Relaxed structures: Fe3AuO

In Fe3AuO, one O atom in 6 was replaced by B, N or S. All runs used one cell of 30 atoms, in which the atoms and the lattice relaxed.

Fe3AuO (Cmcm), spin-polarized, relaxed in r2SCAN:
{"group": "Cmcm", "cell": {"a": 2.771, "b": 10.227, "c": 8.796}, "sites": [["Au", "4c", 0, 0.2677, 0.75], ["Fe", "4c", 0, 0.0012, 0.75], ["Fe", "8f", 0, 0.355, 0.0282], ["O", "4a", 0, 0, 0]]}

Fe3AuO (Cmcm), spin-polarized, relaxed in PBEsol:
{"group": "Cmcm", "cell": {"a": 2.731, "b": 10.115, "c": 8.579}, "sites": [["Au", "4c", 0, 0.272, 0.75], ["Fe", "4c", 0, 0.004, 0.75], ["Fe", "8f", 0, 0.3557, 0.0327], ["O", "4a", 0, 0, 0]]}

Fe3AuO (Cmcm), spin-polarized, relaxed in HSE06:
{"group": "Cmcm", "cell": {"a": 2.828, "b": 10.195, "c": 9.166}, "sites": [["Au", "4c", 0, 0.2498, 0.75], ["Fe", "4c", 0, 0.0169, 0.25], ["Fe", "8f", 0, 0.355, 0.0178], ["O", "4a", 0, 0, 0]]}

B substituting for O in Fe3AuO (Cmcm), 1 in 6, spin-polarized, relaxed in r2SCAN:
{"group": "C2/m", "cell": {"a": 10.185, "b": 8.369, "c": 8.761, "beta": 90.45}, "sites": [["Au", "4i", 0.2363, 0.5, 0.7511], ["Au", "8j", 0.2367, 0.1673, 0.7511], ["B", "2a", 0, 0, 0], ["Fe", "4i", 0.0039, 0, 0.7559], ["Fe", "4i", 0.145, 0.5, 0.473], ["Fe", "4i", 0.147, 0.5, 0.0254], ["Fe", "8j", 0.0036, 0.3272, 0.7487], ["Fe", "8j", 0.1366, 0.1658, 0.025], ["Fe", "8j", 0.1444, 0.1664, 0.4721], ["O", "2c", 0, 0, 0.5], ["O", "4g", 0, 0.3409, 0], ["O", "4h", 0, 0.333, 0.5]]}

B substituting for O in Fe3AuO (Cmcm), 1 in 6, spin-polarized, relaxed in PBEsol:
{"group": "C2/m", "cell": {"a": 9.992, "b": 8.267, "c": 8.545, "beta": 91.24}, "sites": [["Au", "4i", 0.2339, 0.5, 0.7515], ["Au", "8j", 0.2311, 0.1683, 0.7506], ["B", "2a", 0, 0, 0], ["Fe", "4i", 0.0018, 0, 0.7569], ["Fe", "4i", 0.1445, 0.5, 0.467], ["Fe", "4i", 0.1487, 0.5, 0.0284], ["Fe", "8j", 0.0013, 0.3328, 0.2497], ["Fe", "8j", 0.1341, 0.1674, 0.0271], ["Fe", "8j", 0.1429, 0.1663, 0.4655], ["O", "2c", 0, 0, 0.5], ["O", "4g", 0, 0.3411, 0], ["O", "4h", 0, 0.3343, 0.5]]}

N substituting for O in Fe3AuO (Cmcm), 1 in 6, spin-polarized, relaxed in r2SCAN:
{"group": "C2/m", "cell": {"a": 10.217, "b": 8.371, "c": 8.734, "beta": 90.66}, "sites": [["Au", "4i", 0.235, 0.5, 0.7499], ["Au", "8j", 0.2364, 0.1678, 0.7503], ["Fe", "4i", 0.0024, 0, 0.7621], ["Fe", "4i", 0.1437, 0.5, 0.4696], ["Fe", "4i", 0.145, 0.5, 0.0272], ["Fe", "8j", 0.0027, 0.3361, 0.7512], ["Fe", "8j", 0.1408, 0.163, 0.0234], ["Fe", "8j", 0.144, 0.1656, 0.4724], ["N", "2a", 0, 0, 0], ["O", "2c", 0, 0, 0.5], ["O", "4g", 0, 0.3374, 0], ["O", "4h", 0, 0.3322, 0.5]]}

N substituting for O in Fe3AuO (Cmcm), 1 in 6, spin-polarized, relaxed in PBEsol:
{"group": "C2/m", "cell": {"a": 10.012, "b": 8.272, "c": 8.491, "beta": 91.47}, "sites": [["Au", "4i", 0.2314, 0.5, 0.7496], ["Au", "8j", 0.2309, 0.1692, 0.752], ["Fe", "4i", 0.0008, 0, 0.7606], ["Fe", "4i", 0.1438, 0.5, 0.463], ["Fe", "4i", 0.1477, 0.5, 0.0297], ["Fe", "8j", 0.0014, 0.3337, 0.2492], ["Fe", "8j", 0.1326, 0.1606, 0.0279], ["Fe", "8j", 0.1426, 0.1661, 0.4649], ["N", "2a", 0, 0, 0], ["O", "2c", 0, 0, 0.5], ["O", "4g", 0, 0.3396, 0], ["O", "4h", 0, 0.3342, 0.5]]}

N substituting for O in Fe3AuO (Cmcm), 1 in 6, spin-polarized, relaxed in HSE06:
{"group": "C2/m", "cell": {"a": 10.182, "b": 8.527, "c": 9.09, "beta": 90.19}, "sites": [["Au", "4i", 0.249, 0.5, 0.7488], ["Au", "8j", 0.2493, 0.3328, 0.2495], ["Fe", "4i", 0.0158, 0, 0.7657], ["Fe", "4i", 0.1437, 0.5, 0.4803], ["Fe", "4i", 0.1466, 0.5, 0.0175], ["Fe", "8j", 0.0175, 0.3337, 0.7498], ["Fe", "8j", 0.1413, 0.1655, 0.0173], ["Fe", "8j", 0.1446, 0.1651, 0.4828], ["N", "2a", 0, 0, 0], ["O", "2c", 0, 0, 0.5], ["O", "4g", 0, 0.3384, 0], ["O", "4h", 0, 0.3307, 0.5]]}

S substituting for O in Fe3AuO (Cmcm), 1 in 6, spin-polarized, relaxed in r2SCAN:
{"group": "C2/m", "cell": {"a": 10.349, "b": 8.449, "c": 8.791, "beta": 91.03}, "sites": [["Au", "4i", 0.2322, 0.5, 0.2485], ["Au", "8j", 0.2326, 0.1655, 0.2525], ["Fe", "4i", 0.0006, 0, 0.7348], ["Fe", "4i", 0.1407, 0.5, 0.966], ["Fe", "4i", 0.1436, 0.5, 0.5267], ["Fe", "8j", 0.0001, 0.3402, 0.2533], ["Fe", "8j", 0.1463, 0.1667, 0.527], ["Fe", "8j", 0.153, 0.1793, 0.9693], ["O", "2c", 0, 0, 0.5], ["O", "4g", 0, 0.3379, 0], ["O", "4h", 0, 0.3318, 0.5], ["S", "2a", 0, 0, 0]]}

S substituting for O in Fe3AuO (Cmcm), 1 in 6, spin-polarized, relaxed in PBEsol:
{"group": "C2/m", "cell": {"a": 10.149, "b": 8.288, "c": 8.585, "beta": 91.93}, "sites": [["Au", "4i", 0.2268, 0.5, 0.2472], ["Au", "8j", 0.2244, 0.1659, 0.2508], ["Fe", "4i", 0.0062, 0, 0.7366], ["Fe", "4i", 0.1409, 0.5, 0.9599], ["Fe", "4i", 0.1456, 0.5, 0.5292], ["Fe", "8j", 0.0053, 0.3357, 0.745], ["Fe", "8j", 0.1456, 0.1669, 0.5313], ["Fe", "8j", 0.1499, 0.1775, 0.9602], ["O", "2c", 0, 0, 0.5], ["O", "4g", 0, 0.338, 0], ["O", "4h", 0, 0.3334, 0.5], ["S", "2a", 0, 0, 0]]}

S substituting for O in Fe3AuO (Cmcm), 1 in 6, spin-polarized, relaxed in HSE06:
{"group": "C2/m", "cell": {"a": 10.397, "b": 8.7, "c": 9.076, "beta": 90.7}, "sites": [["Au", "4i", 0.2488, 0.5, 0.2504], ["Au", "8j", 0.2487, 0.3348, 0.7476], ["Fe", "4i", 0.0234, 0, 0.2661], ["Fe", "4i", 0.1397, 0.5, 0.9806], ["Fe", "4i", 0.1401, 0.5, 0.5197], ["Fe", "8j", 0.0199, 0.3307, 0.2558], ["Fe", "8j", 0.1465, 0.1664, 0.5224], ["Fe", "8j", 0.1531, 0.1805, 0.9792], ["O", "2c", 0, 0, 0.5], ["O", "4g", 0, 0.3382, 0], ["O", "4h", 0, 0.3298, 0.5], ["S", "2a", 0, 0, 0]]}
